Computed properties of NbCoAl10 (R-3)

NbCoAl10 was modelled from MoCoAl10 (R-3; itself made from MoAl5 by substitution) by replacing Mo by Nb.

PBEsol: plane-wave DFT (GPAW), gave the structure
PET-OMat-S: machine-learned potential, relaxed for itself

Computing times, on virtual CPUs of a shared server
Method | k-points | One run
PBEsol (GPAW) | 7×7×7 | 3.9 min on 8 CPUs
LAK (VASP) | 7×7×7 | not given
PET-OMat-S | n/a | under 1 s on 1 CPU
One run is the wall time to compute the 12-atom cell from scratch, at fixed geometry with those k-points, plus any analysis of its bands, orbitals and charges, which differs between methods.

The density of states is a broadened average over interpolated bands, and can be 20% or more from the value at the Fermi level itself. The properties listed below are for a state with no moment on Co.

Formation energy (eV/atom): PBEsol gives −0.165, PET-OMat-S gives −0.160
Volume per atom (Å³): PBEsol gives 15.22, PET-OMat-S gives 15.51
Bulk modulus (GPa): PET-OMat-S gives 101
Density of states within 0.4 eV of E_F (states/eV per atom): PBEsol gives 0.35

It has no band gap in PBEsol, and the states at the Fermi level are mainly Co d and Al p.

At 0 K, PET-OMat-S finds no imaginary vibration in a supercell of 48 atoms.

The crystal is trigonal (R-3). Its primitive cell in extended XYZ format, in Å:
12
Lattice="-4.9189 0 0 2.4595 -4.2599 0 2.4595 1.42 8.7143" pbc="T T T"
Al 0 -2.84 0.061
Al 3.344 -2.793 6.593
Al -3.344 -0.047 2.121
Al 0 -2.84 4.338
Al 1.713 -2.872 2.121
Al 0 0 8.653
Al -1.713 0.032 6.593
Al 0 0 4.376
Al -0.828 -1.34 2.121
Al 0.828 -1.5 6.593
Co 0 0 0
Nb 2.459 -1.42 4.357